Relaxed structures: GaAl4As3Sb2

Films of GaAl4As3Sb2 with (11-20) faces were cut to different thicknesses. Each has the bulk's composition, and bare surfaces. Indices refer to the conventional cell of the ordered crystal (R3m). The in-plane lattice was held at the bulk's, and all atoms relaxed.

GaAl4As3Sb2 (R3m), relaxed in PBE (VASP):
{"group": "R3m", "cell": {"a": 4.192, "c": 51.435}, "sites": [["Al", "3a", 0, 0, 0.0001], ["Al", "3a", 0, 0, 0.1981], ["Al", "3a", 0, 0, 0.6034], ["Al", "3a", 0, 0, 0.8016], ["As", "3a", 0, 0, 0.1498], ["As", "3a", 0, 0, 0.3482], ["As", "3a", 0, 0, 0.9517], ["Ga", "3a", 0, 0, 0.3967], ["Sb", "3a", 0, 0, 0.5512], ["Sb", "3a", 0, 0, 0.7493]]}

The (11-20) surface of GaAl4As3Sb2 (R3m), 4.2 Å film, relaxed in PBE (VASP):
20
Lattice="17.3146 -0.0023 0 -1.0166 7.1884 0 0 0 15.0963" pbc="T T F"
Sb 11.378 0.214 6.052
Sb 4.226 1.58 6.069
As 14.451 3.135 6.388
As 7.313 4.471 6.368
As 0.12 5.902 6.371
Al 13.658 0.971 7.258
Al 6.522 2.313 7.273
Al 16.622 3.783 7.334
Al 9.468 5.2 7.301
Ga 2.316 6.564 7.288
Al 17.13 0.189 7.762
Al 9.976 1.606 7.796
Ga 2.824 2.969 7.808
Al 13.149 4.565 7.838
Al 6.014 5.907 7.823
As 7.821 0.876 8.728
As 0.629 2.308 8.725
As 13.943 6.729 8.708
Sb 10.87 3.808 9.045
Sb 3.717 5.174 9.028

The (11-20) surface of GaAl4As3Sb2 (R3m), 6.3 Å film, relaxed in PBE (VASP):
30
Lattice="17.3146 -0.0023 0 -1.0166 7.1884 0 0 0 17.1926" pbc="T T F"
Sb 11.203 0.446 6.102
Sb 4.029 1.851 6.109
As 14.357 3.236 6.366
As 7.12 4.658 6.356
As -0.121 6.088 6.368
Ga 2.246 6.598 6.834
Al 9.455 5.195 6.865
Al 13.703 0.934 6.97
Al 6.54 2.336 6.962
Al 16.658 3.766 7.017
As 7.784 0.898 8.596
Al 10.305 1.166 8.596
As 0.621 2.32 8.596
Ga 3.151 2.599 8.596
Sb 10.912 3.789 8.596
Al 13.601 4.143 8.596
Sb 3.699 5.224 8.596
Al 6.396 5.55 8.596
As 13.925 6.685 8.596
Al -0.883 6.997 8.596
Al 13.703 0.934 10.223
Al 6.54 2.336 10.23
Al 16.658 3.766 10.176
Al 9.455 5.195 10.327
Ga 2.246 6.598 10.359
As 14.357 3.236 10.826
As 7.12 4.658 10.836
As -0.121 6.088 10.825
Sb 11.203 0.446 11.09
Sb 4.029 1.851 11.083

The (11-20) surface of GaAl4As3Sb2 (R3m), 8.4 Å film, relaxed in PBE (VASP):
40
Lattice="17.3146 -0.0023 0 -1.0166 7.1884 0 0 0 19.289" pbc="T T F"
Sb 11.254 0.417 5.98
Sb 4.021 1.841 6
As 14.319 3.253 6.416
As 7.104 4.673 6.387
As -0.1 6.075 6.385
Ga 2.239 6.66 6.926
Al 9.416 5.271 6.96
Al 13.65 0.976 7.099
Al 6.446 2.387 7.068
Al 16.585 3.811 7.163
Al 10.224 1.265 8.335
Ga 3.041 2.696 8.375
Al 13.49 4.235 8.54
Al 6.333 5.642 8.54
Al -0.905 7.065 8.52
As 7.746 0.963 8.621
As 0.56 2.368 8.668
Sb 10.82 3.849 8.689
Sb 3.654 5.273 8.676
As 13.919 6.738 8.657
Sb 11.328 0.255 10.6
Sb 4.162 1.678 10.613
As 14.427 3.143 10.632
As 0.052 5.962 10.621
Al 13.998 0.641 10.749
Al 6.841 2.048 10.749
As 7.238 4.557 10.667
Al -0.397 3.471 10.769
Ga 2.533 6.29 10.914
Al 9.716 4.859 10.954
Al 17.094 0.217 12.126
Al 13.141 4.57 12.19
Al 5.937 5.981 12.221
Al 9.924 1.676 12.329
Ga 2.747 3.066 12.363
As 7.612 1.079 12.902
As 0.409 2.481 12.904
As 13.811 6.847 12.873
Sb 10.745 4.012 13.309
Sb 3.512 5.435 13.289
